Relaxed structures: La2O3

The amount of P in La2O3 was varied, by putting it in place of one O atom (4-fold site) in cells of 30, 15 and 10 atoms. In each cell the atoms and the lattice relaxed.

P substituting for O (4-fold site) in La2O3 (P-3m1), 5.56% P, spin-polarized, relaxed in PBE:
{"group": "P31m", "cell": {"a": 6.967, "c": 12.447}, "sites": [["La", "1a", 0, 0, 0.123], ["La", "1a", 0, 0, 0.6151], ["La", "2b", "1/3", "2/3", 0.131], ["La", "2b", "1/3", "2/3", 0.6142], ["La", "3c", 0, 0.3267, 0.3747], ["La", "3c", 0, 0.3882, 0.874], ["O", "1a", 0, 0, 0.3228], ["O", "2b", "1/3", "2/3", 0.3266], ["O", "2b", "1/3", "2/3", 0.8118], ["O", "3c", 0, 0.3225, 0.1812], ["O", "3c", 0, 0.3417, 0.6691], ["O", "3c", 0, 0.6196, 0.0104], ["O", "3c", 0, 0.6812, 0.4968], ["P", "1a", 0, 0, 0.8534]]}

P substituting for O (4-fold site) in La2O3 (P-3m1), 11.1% P, spin-polarized, relaxed in PBE:
15
Lattice="-6.2472 3.6068 0 0 -7.2137 0 -2.0824 3.6068 6.2548" pbc="T T T"
La -6.617 -1.037 1.639
La -1.754 -0.965 1.639
La -4.124 2.002 1.639
P -4.165 -2.405 1.743
O -6.247 1.202 2.137
O -2.082 1.202 2.411
O -1.845 -1.126 4.082
O -6.432 -1.034 4.082
O -4.218 2.161 4.082
La -4.165 -2.405 4.795
La -6.247 1.202 4.765
La -2.082 1.202 4.765
O -3.909 -0.427 6.172
O -2.58 3.599 6.172
O -6.006 4.042 6.172

P substituting for O (4-fold site) in La2O3 (P-3m1), 16.7% P, spin-polarized, relaxed in PBE:
10
Lattice="3.9768 0 0 -1.9884 3.444 0 0 0 14.2157" pbc="T T T"
La 0 2.296 0.72
P 1.988 1.148 2.663
La 1.988 1.148 5.684
O 0 2.296 5.774
O 0 0 7.602
La 0 2.296 8.64
O 1.988 1.148 9.627
O 0 2.296 11.664
La 1.988 1.148 11.883
O 0 0 13.93
